Relaxed structures: BeCdSSe

Films of BeCdSSe with (11-20) faces were cut to different thicknesses. Each has the bulk's composition, and bare surfaces. Indices refer to the conventional cell of the ordered crystal (R3m). The in-plane lattice was held at the bulk's, and all atoms relaxed.

The (11-20) surface of BeCdSSe (R3m), 3.9 Å film, relaxed in PBEsol (Quantum ESPRESSO):
8
Lattice="6.7925 -0.0002 0 -2.1906 6.3121 0 0 0 14.9287" pbc="T T F"
S -0.658 5.537 6.213
Se 3.396 2.13 6.54
Be 3.145 0.033 7.1
Cd 5.567 3.346 7.182
Cd 6.662 0.19 7.747
Be 2.05 3.189 7.828
Se 2.3 5.286 8.389
S 0.437 2.381 8.716

The (11-20) surface of BeCdSSe (R3m), 5.8 Å film, relaxed in PBEsol (Quantum ESPRESSO):
12
Lattice="6.7925 -0.0002 0 -2.1906 6.3121 0 0 0 16.8575" pbc="T T F"
S -0.755 5.651 6.259
Se 3.245 2.219 6.506
Cd 5.547 3.296 6.743
Be 3.146 0.089 6.981
S 0.357 2.389 8.429
Be 2.344 2.988 8.429
Se 2.281 5.349 8.429
Cd -1.981 6.214 8.429
Be 3.146 0.089 9.876
Cd 5.547 3.296 10.114
Se 3.245 2.219 10.352
S -0.755 5.651 10.598

The (11-20) surface of BeCdSSe (R3m), 7.7 Å film, relaxed in PBEsol (Quantum ESPRESSO):
16
Lattice="6.7925 -0.0002 0 -2.1906 6.3121 0 0 0 18.7862" pbc="T T F"
S -0.722 5.633 6.147
Se 3.241 2.232 6.583
Cd 5.529 3.347 6.871
Be 3.102 0.092 7.026
Cd -2.086 6.266 8.156
Be 2.295 3.045 8.424
Se 2.237 5.378 8.446
S 0.321 2.41 8.528
Se 3.332 2.222 10.34
S -0.775 5.567 10.258
Be 1.2 6.201 10.362
Cd -0.991 3.11 10.63
Be 2.006 3.248 11.76
Cd 6.624 0.191 11.915
Se 2.146 5.388 12.203
S 0.374 2.477 12.639
